Crystal record: VSn4S10 (C2/m)

The starting structure is that of SnS2 (P-3m1), with 1/5 of the Sn replaced by V in one ordered arrangement.

Structure relaxed by PBE+D3(BJ) in a DFT program. Relaxed separately: the machine-learned potential PET-OMat-S+D3(BJ).

Computing times, on virtual CPUs of a shared Intel Xeon (Granite Rapids) server
Method | k-points | One run
PBE+D3(BJ) | 7×3×7 | 78 s on 12 CPUs
r2SCAN | 7×3×7 | 96 s on 6 CPUs
PET-OMat-S+D3(BJ) | n/a | under 1 s on 1 CPU
One run is the wall time to compute the 15-atom cell from scratch, at fixed geometry with those k-points, plus any analysis of its bands, orbitals and charges, which differs between methods.

The formation energy's elemental references include the S8 molecule. The spins were started parallel, and another order may lie lower. A review of the runs doubts the band gap, as the cell's symmetry or starting geometry may have kept it from a lower structure.

Formation energy (eV/atom): PBE+D3(BJ) gives −0.573, PET-OMat-S+D3(BJ) gives −0.578
Spin moment per atom (μB): PBE+D3(BJ) gives 0.07
Volume per atom (Å³): PBE+D3(BJ) gives 21.54, PET-OMat-S+D3(BJ) gives 21.54
Bulk modulus (GPa): PET-OMat-S+D3(BJ) gives 36

It has no band gap in PBE+D3(BJ).

At 0 K, PET-OMat-S+D3(BJ) finds it unstable, with imaginary vibration at the zone centre (down to 77i cm⁻¹).

The crystal is monoclinic (C2/m). Its primitive cell in extended XYZ format, in Å:
15
Lattice="0 3.5927 0 -2.1711 0 8.2743 10.9796 -1.7964 -0.4186" pbc="T T T"
S 1.515 1.796 0.653
S 4.017 0 2.396
S 10.131 1.796 1.808
S 1.358 1.796 4.167
S 7.45 0 3.689
S -1.323 0 6.048
S 4.792 1.796 5.46
S 7.294 0 7.203
S 2.133 0 7.223
S 6.675 1.796 0.632
V 0 0 0
Sn 0.417 1.796 6.596
Sn 8.391 0 1.26
Sn 5.735 1.796 3.053
Sn 3.074 0 4.803

V has 6 S at 2.38 to 2.44 Å; Sn has 6 S at 2.56 to 2.60 Å.